Crystal record: LaThZn4 (Pmmm)

LaThZn4 was derived from ThZn2 (P6/mmm) by making a 1 + 1 superlattice of Th and La (11-20) planes.

How was it computed?
Structure relaxed by r2SCAN in our DFT code. Relaxed separately: PBEsol (our DFT code) and the machine-learned potential MACE-MPA-0.

Computing times, on virtual CPUs of a shared Intel Xeon (Granite Rapids) server
Method | k-points | One run
r2SCAN (our DFT code) | 11×8×5 | 3.8 min on 1 CPU
r2SCAN (VASP) | 11×8×5 | not given
PBEsol (our DFT code) | 11×8×5 | 1.7 min on 1 CPU
r2SCAN+SOC (our DFT code) | 11×8×5 | 10 min on 2 CPUs
MACE-MPA-0 | n/a | under 1 s on 1 CPU
One run is the wall time to compute the 6-atom cell from scratch, at fixed geometry with those k-points, plus any analysis of its bands, orbitals and charges, which differs between methods.

A machine-learned potential finds that this structure, once disturbed, distorts and gains at least 11 meV per atom. The density of states is a broadened average over interpolated bands, and can be 20% or more from the value at the Fermi level itself. The k-mesh alone can make changes of about 3% in the density of states, so its trend here is hardly resolved.

Where are the atoms?
data_LaThZn4
_symmetry_space_group_name_H-M 'Pmmm'
_symmetry_Int_Tables_number 47
_cell_length_a 3.642
_cell_length_b 4.569
_cell_length_c 7.925
_cell_angle_alpha 90
_cell_angle_beta 90
_cell_angle_gamma 90
loop_
_atom_site_label
_atom_site_fract_x
_atom_site_fract_y
_atom_site_fract_z
Zn1 0.5 0 0.3366
Zn2 0.5 0.5 0.1702
La1 0 0 0
Th1 0 0.5 0.5

What does the calculation predict?
Property | r2SCAN | PBEsol | MACE-MPA-0
Formation energy (eV/atom) | −0.329 | −0.289 | −0.321
Volume per atom (Å³) | 21.98 | 20.97 | 22.10
Bulk modulus (GPa) | n/a | n/a | 52
Density of states within 0.4 eV of E_F (states/eV per atom) | 0.88 | 0.84 | n/a

It has no band gap in r2SCAN.

What is known of its stability?
At 0 K, MACE-MPA-0 finds it unstable, with imaginary vibration in a supercell of 24 atoms (down to 44i cm⁻¹).